Relaxed structures: WMoSe2Te2

One point defect at a time was put into WMoSe2Te2: Te-on-Se antisite (site 1 of 4); Se-on-W antisite (next to 6 Se). The perfect cell has 48 atoms. Its lattice was held, and the atoms relaxed.

A neutral Te-on-Se antisite (site 1 of 4) in WMoSe2Te2 (P3m1), 48-atom cell, relaxed in r2SCAN+rVV10:
{"group": "P3m1", "cell": {"a": 6.828, "c": 27.374}, "sites": [["Mo", "1a", 0, 0, 0.3811], ["Mo", "1a", 0, 0, 0.8698], ["Mo", "3d", 0.0001, 0.5001, 0.3812], ["Mo", "3d", 0.5002, 0.0003, 0.8701], ["Se", "1a", 0, 0, 0.572], ["Se", "1c", "2/3", "1/3", 0.8107], ["Se", "1c", "2/3", "1/3", 0.9294], ["Se", "3d", 0.1665, 0.333, 0.9293], ["Se", "3d", 0.1673, 0.3346, 0.8109], ["Se", "3d", 0.5, 0, 0.6895], ["Se", "3d", 0.5008, 0.0015, 0.5702], ["Te", "1a", 0, 0, 0.0506], ["Te", "1a", 0, 0, 0.1857], ["Te", "1a", 0, 0, 0.697], ["Te", "1c", "2/3", "1/3", 0.3139], ["Te", "1c", "2/3", "1/3", 0.4484], ["Te", "3d", 0, 0.5, 0.0506], ["Te", "3d", 0.1666, 0.3332, 0.4485], ["Te", "3d", 0.1667, 0.3333, 0.3138], ["Te", "3d", 0.5, 0, 0.1857], ["W", "1c", "2/3", "1/3", 0.1181], ["W", "1c", "2/3", "1/3", 0.6301], ["W", "3d", 0.1667, 0.3333, 0.1181], ["W", "3d", 0.1695, 0.3389, 0.6299]]}

A neutral Te-on-Se antisite (site 1 of 4) in WMoSe2Te2 (P3m1), 48-atom cell, relaxed in rVV10:
{"group": "P3m1", "cell": {"a": 6.941, "c": 27.471}, "sites": [["Mo", "1a", 0, 0, 0.3815], ["Mo", "1a", 0, 0, 0.8696], ["Mo", "3d", 0.0001, 0.5001, 0.3815], ["Mo", "3d", 0.5002, 0.0004, 0.8699], ["Se", "1a", 0, 0, 0.5713], ["Se", "1c", "2/3", "1/3", 0.8096], ["Se", "1c", "2/3", "1/3", 0.93], ["Se", "3d", 0.1665, 0.3329, 0.9299], ["Se", "3d", 0.1674, 0.3348, 0.8099], ["Se", "3d", 0.5, 0, 0.6906], ["Se", "3d", 0.5008, 0.0016, 0.5695], ["Te", "1a", 0, 0, 0.0494], ["Te", "1a", 0, 0, 0.1863], ["Te", "1a", 0, 0, 0.698], ["Te", "1c", "2/3", "1/3", 0.3133], ["Te", "1c", "2/3", "1/3", 0.4496], ["Te", "3d", 0, 0.5, 0.0494], ["Te", "3d", 0.1666, 0.3332, 0.4497], ["Te", "3d", "1/6", 0.3333, 0.3133], ["Te", "3d", 0.5, 0, 0.1863], ["W", "1c", "2/3", "1/3", 0.1178], ["W", "1c", "2/3", "1/3", 0.6303], ["W", "3d", 0.1667, 0.3333, 0.1178], ["W", "3d", 0.1695, 0.3391, 0.6301]]}

A neutral Se-on-W antisite (next to 6 Se) in WMoSe2Te2 (P3m1), 48-atom cell, relaxed in r2SCAN+rVV10:
48
Lattice="3.4142 -5.9135 0 -6.8284 0 0 0 0 -27.3744" pbc="T T T"
Se -1.722 -4.92 -25.372
Se 1.692 -4.92 -25.374
Se -3.429 -1.963 -25.374
Se -0.015 -1.963 -25.373
Mo -3.43 -3.933 -23.75
Mo -0.013 -3.934 -23.75
Mo -5.135 -0.979 -23.75
Mo -1.723 -0.977 -23.749
Se -1.722 -4.92 -22.129
Se 1.693 -4.92 -22.126
Se -3.428 -1.963 -22.126
Se -0.015 -1.963 -22.128
Se -0.076 -4.071 -18.992
Se -5.048 -0.855 -18.992
Se -3.443 -3.926 -18.886
Se -1.751 -0.96 -18.92
W 1.616 -4.991 -17.289
W -1.719 -4.921 -17.289
Se 0.707 -2.38 -17.3
W -3.405 -1.861 -17.289
Se -3.445 -3.925 -15.693
Se -1.75 -0.961 -15.658
Se -0.077 -4.064 -15.591
Se -5.054 -0.859 -15.591
Te -1.73 -4.915 -12.311
Te 1.685 -4.915 -12.318
Te -3.437 -1.959 -12.318
Te -0.023 -1.958 -12.315
Mo -3.438 -3.928 -10.472
Mo -0.021 -3.93 -10.472
Mo -5.143 -0.974 -10.472
Mo -1.731 -0.972 -10.474
Te -1.729 -4.915 -8.628
Te 1.685 -4.916 -8.627
Te -3.436 -1.958 -8.627
Te -0.023 -1.958 -8.628
Te -3.433 -3.932 -5.071
Te -0.018 -3.932 -5.071
Te -5.14 -0.975 -5.071
Te -1.726 -0.975 -5.071
W -1.725 -4.918 -3.22
W 1.689 -4.917 -3.22
W -3.433 -1.961 -3.22
W -0.018 -1.961 -3.22
Te -3.432 -3.932 -1.37
Te -0.018 -3.932 -1.37
Te -5.139 -0.975 -1.37
Te -1.725 -0.975 -1.371

A neutral Se-on-W antisite (next to 6 Se) in WMoSe2Te2 (P3m1), 48-atom cell, relaxed in rVV10:
48
Lattice="3.4707 -6.0114 0 -6.9414 0 0 0 0 -27.4714" pbc="T T T"
Se -1.749 -5.002 -25.482
Se 1.721 -5.002 -25.484
Se -3.485 -1.995 -25.484
Se -0.014 -1.996 -25.483
Mo -3.487 -3.998 -23.834
Mo -0.012 -4 -23.832
Mo -5.219 -0.996 -23.832
Mo -1.75 -0.993 -23.831
Se -1.751 -5.001 -22.186
Se 1.723 -5.002 -22.18
Se -3.484 -1.997 -22.18
Se -0.015 -1.996 -22.181
Se -0.083 -4.149 -19.101
Se -5.126 -0.859 -19.101
Se -3.507 -3.987 -18.986
Se -1.776 -0.978 -19.021
W 1.638 -5.079 -17.359
W -1.758 -4.997 -17.36
Se 0.727 -2.424 -17.373
W -3.459 -1.885 -17.359
Se -3.509 -3.986 -15.735
Se -1.773 -0.98 -15.699
Se -0.085 -4.139 -15.625
Se -5.135 -0.863 -15.625
Te -1.76 -4.996 -12.378
Te 1.713 -4.996 -12.387
Te -3.494 -1.992 -12.387
Te -0.024 -1.99 -12.385
Mo -3.497 -3.993 -10.509
Mo -0.021 -3.994 -10.51
Mo -5.228 -0.991 -10.51
Mo -1.759 -0.988 -10.513
Te -1.758 -4.996 -8.637
Te 1.712 -4.997 -8.634
Te -3.493 -1.99 -8.634
Te -0.024 -1.99 -8.636
Te -3.489 -3.997 -5.106
Te -0.018 -3.997 -5.106
Te -5.224 -0.992 -5.106
Te -1.753 -0.992 -5.105
W -1.753 -4.999 -3.223
W 1.718 -4.999 -3.223
W -3.489 -1.994 -3.223
W -0.018 -1.994 -3.223
Te -3.488 -3.998 -1.34
Te -0.018 -3.998 -1.34
Te -5.224 -0.992 -1.34
Te -1.753 -0.992 -1.34
